Computed properties of W2Mo2Co (Cm)

The starting structure is that of Mo (Fm-3m), with 2/5 of the Mo replaced by W and 1/5 of the Mo replaced by Co in one ordered arrangement.

How was it computed?
r2SCAN: meta-GGA DFT (our DFT code), gave the structure
HSE06: hybrid DFT (our DFT code), at the r2SCAN geometry
PBEsol: plane-wave DFT (our DFT code), relaxed for itself

Computing times, on virtual CPUs of a shared AMD EPYC server
Method | k-points | One run
r2SCAN (our DFT code) | 12×12×7 | 2.6 min on 2 CPUs
r2SCAN (VASP) | 12×12×7 | not given
PBEsol (our DFT code) | 12×12×7 | 1.8 min on 2 CPUs
r2SCAN (our DFT code, second run) | 12×12×7 | 92 s on 2 CPUs
HSE06 (our DFT code) | 11×11×7 | 92 s on 12 CPUs
HISS (our DFT code) | 11×11×7 | 1.9 min on 12 CPUs
PBEsol+DMFT (w2dynamics) | 12×12×12 | not given
One run is the wall time to compute the 5-atom cell from scratch, at fixed geometry with those k-points, plus any analysis of its bands, orbitals and charges, which differs between methods. DMFT's k-points and times are for primitive cells, which can have fewer atoms, and one run covers its bands and all the iterations of its loop.

r2SCAN tends to overstate a metal's moments. HSE06 tends to make a metal's bands too wide and its moments too large, so a GGA is often nearer to measurement. Bulk W2Mo2Co was computed with parallel spins. At its relaxed geometry under PBEsol, the lower of two antiparallel starts ends within 15 meV per magnetic atom, so the true order is left open. That test may not hold for r2SCAN, which finds much larger moments.

Where are the atoms?
data_W2Mo2Co
_symmetry_space_group_name_H-M 'Cm'
_symmetry_Int_Tables_number 8
_cell_length_a 9.792
_cell_length_b 3.13
_cell_length_c 6.923
_cell_angle_alpha 90
_cell_angle_beta 134.99
_cell_angle_gamma 90
loop_
_atom_site_label
_atom_site_fract_x
_atom_site_fract_y
_atom_site_fract_z
Co1 0.5981 0 0.7994
Mo1 0.2033 0 0.6042
Mo2 0.3992 0 0.2022
W1 0.9969 0 0.995
W2 0.8024 0 0.3993

What is known of its stability?
At 0 K, PBEsol finds no imaginary vibration at the zone centre. In r2SCAN it is unstable against its elements.

What does the calculation predict?
Formation energy (eV/atom): r2SCAN gives 0.169, PBEsol gives 0.180
Spin moment per atom (μB): r2SCAN gives 0.44, HSE06 gives 0.48, PBEsol gives 0.33
Volume per atom (Å³): r2SCAN gives 15.01, PBEsol gives 14.65
Bulk modulus (GPa): PBEsol gives 276

It has no band gap in r2SCAN, and the states at the Fermi level are mainly Mo d and W d. It has none in HSE06 or HISS either. Dynamical mean-field theory (PBEsol+DMFT in w2dynamics; U = 7.3 eV and J = 0.88 eV on Co d; U = 3.2 eV and J = 0.53 eV on Mo d) describes the paramagnet at 600 K. Such results depend on U and J. The paramagnet is a metal whose quasiparticles are damped, so its mass enhancement is rough. It has a mass enhancement of 1.8 and unscreened d moments of up to 1.0 μB.